Relaxed structures: RhSi

One point defect at a time was put into RhSi: Si vacancy; Rh vacancy. The perfect cell has 32 atoms. Its lattice was held, and the atoms relaxed.

RhSi (P213), relaxed in PBE (GPAW):
{"group": "P2_13", "cell": {"a": 4.734}, "sites": [["Rh", "4a", 0.0972, 0.9028, 0.4028], ["Si", "4a", 0.0917, 0.4083, 0.5917]]}

A neutral Si vacancy in RhSi (P213), 32-atom cell, relaxed in r2SCAN (VASP):
{"group": "R3", "cell": {"a": 13.253, "c": 8.116}, "sites": [["Rh", "3a", 0, 0, 0.3993], ["Rh", "9b", 0.0014, 0.4981, 0.3994], ["Rh", "9b", 0.0456, 0.6977, 0.2002], ["Rh", "9b", 0.0499, 0.2034, 0.2042], ["Rh", "9b", 0.1375, 0.019, 0.8637], ["Rh", "9b", 0.1543, 0.4514, 0.197], ["Si", "9b", 0.0231, 0.388, 0.6362], ["Si", "9b", 0.0235, 0.8875, 0.639], ["Si", "9b", 0.0287, 0.8168, 0.9746], ["Si", "9b", 0.1649, 0.8313, 0.4248], ["Si", "9b", 0.1916, 0.7168, 0.9637]]}

A neutral Si vacancy in RhSi (P213), 32-atom cell, relaxed in PBE (GPAW):
{"group": "R3", "cell": {"a": 13.39, "c": 8.2}, "sites": [["Rh", "3a", 0, 0, 0.3986], ["Rh", "9b", 0.002, 0.4975, 0.3969], ["Rh", "9b", 0.0421, 0.6977, 0.2039], ["Rh", "9b", 0.0502, 0.2043, 0.2045], ["Rh", "9b", 0.1372, 0.0187, 0.864], ["Rh", "9b", 0.1563, 0.4518, 0.1969], ["Si", "9b", 0.023, 0.388, 0.6363], ["Si", "9b", 0.0242, 0.8879, 0.6391], ["Si", "9b", 0.0282, 0.8172, 0.9755], ["Si", "9b", 0.1649, 0.8304, 0.4243], ["Si", "9b", 0.1906, 0.1397, 0.2951]]}

A neutral Rh vacancy in RhSi (P213), 32-atom cell, relaxed in r2SCAN (VASP):
{"group": "R3", "cell": {"a": 13.253, "c": 8.116}, "sites": [["Rh", "9b", 0.0007, 0.4974, 0.9], ["Rh", "9b", 0.048, 0.6991, 0.6963], ["Rh", "9b", 0.0504, 0.1978, 0.7042], ["Rh", "9b", 0.1353, 0.0188, 0.3689], ["Rh", "9b", 0.1604, 0.4576, 0.6975], ["Si", "3a", 0, 0, 0.6042], ["Si", "9b", 0.0016, 0.5023, 0.5912], ["Si", "9b", 0.0206, 0.3859, 0.1374], ["Si", "9b", 0.024, 0.8855, 0.1384], ["Si", "9b", 0.0304, 0.8112, 0.4665], ["Si", "9b", 0.1915, 0.1415, 0.7974]]}

A neutral Rh vacancy in RhSi (P213), 32-atom cell, relaxed in PBE (GPAW):
{"group": "R3", "cell": {"a": 13.39, "c": 8.2}, "sites": [["Rh", "9b", 0.0009, 0.4971, 0.8982], ["Rh", "9b", 0.047, 0.6996, 0.6971], ["Rh", "9b", 0.05, 0.1979, 0.7051], ["Rh", "9b", 0.1348, 0.018, 0.3695], ["Rh", "9b", 0.1618, 0.458, 0.6975], ["Si", "3a", 0, 0, 0.6035], ["Si", "9b", 0.0011, 0.5022, 0.5906], ["Si", "9b", 0.0209, 0.3865, 0.1378], ["Si", "9b", 0.0245, 0.8863, 0.1377], ["Si", "9b", 0.0302, 0.8108, 0.4666], ["Si", "9b", 0.1904, 0.1409, 0.7978]]}
